Relaxed structures: Mg3Zn2O5

In Mg3Zn2O5, every Zn atom was replaced by Cd or Hg. Each began in the structure of Mg3Zn2O5, and the atoms and the lattice relaxed within its symmetry.

Mg3Zn2O5 (R-3m), relaxed in MS0 (VASP):
{"group": "R-3m", "cell": {"a": 2.999, "c": 36.568}, "sites": [["Mg", "3a", 0, 0, 0], ["Mg", "6c", 0, 0, 0.1997], ["O", "3b", 0, 0, 0.5], ["O", "6c", 0, 0, 0.1015], ["O", "6c", 0, 0, 0.301], ["Zn", "6c", 0, 0, 0.4003]]}

Mg3Cd2O5 (R-3m), relaxed in r2SCAN (VASP):
{"group": "R-3m", "cell": {"a": 3.102, "c": 38.909}, "sites": [["Cd", "6c", 0, 0, 0.4013], ["Mg", "3a", 0, 0, 0], ["Mg", "6c", 0, 0, 0.1974], ["O", "3b", 0, 0, 0.5], ["O", "6c", 0, 0, 0.1066], ["O", "6c", 0, 0, 0.3039]]}

Mg3Cd2O5 (R-3m), relaxed in MS0 (VASP):
{"group": "R-3m", "cell": {"a": 3.106, "c": 38.981}, "sites": [["Cd", "6c", 0, 0, 0.4014], ["Mg", "3a", 0, 0, 0], ["Mg", "6c", 0, 0, 0.1974], ["O", "3b", 0, 0, 0.5], ["O", "6c", 0, 0, 0.1068], ["O", "6c", 0, 0, 0.3041]]}

Mg3Hg2O5 (R-3m), unstable to distortion according to a learned potential, relaxed in PBEsol (VASP):
{"group": "R-3m", "cell": {"a": 3.124, "c": 40.032}, "sites": [["Hg", "6c", 0, 0, 0.4018], ["Mg", "3a", 0, 0, 0], ["Mg", "6c", 0, 0, 0.1967], ["O", "3b", 0, 0, 0.5], ["O", "6c", 0, 0, 0.1092], ["O", "6c", 0, 0, 0.3056]]}

Mg3Cd2O5 (R-3m), held on the lattice of Mg3Zn2O5, relaxed in r2SCAN (VASP):
{"group": "R-3m", "cell": {"a": 2.994, "c": 36.535}, "sites": [["Cd", "6c", 0, 0, 0.4016], ["Mg", "3a", 0, 0, 0], ["Mg", "6c", 0, 0, 0.197], ["O", "3b", 0, 0, 0.5], ["O", "6c", 0, 0, 0.1075], ["O", "6c", 0, 0, 0.3043]]}
